Relaxed structures: GeS

In GeS, every Ge atom was replaced by Sn or Pb. Each began in the structure of GeS, and the atoms and the lattice relaxed within its symmetry.

GeS (Fm-3m), unstable to distortion according to a learned potential, relaxed in LDA (GPAW):
{"group": "Fm-3m", "cell": {"a": 5.287}, "sites": [["Ge", "4a", 0, 0, 0], ["S", "4b", 0, 0, 0.5]]}

SnS (Fm-3m), held on the lattice of GeS, relaxed in LDA (GPAW):
{"group": "Fm-3m", "cell": {"a": 5.288}, "sites": [["S", "4b", 0, 0, 0.5], ["Sn", "4a", 0, 0, 0]]}
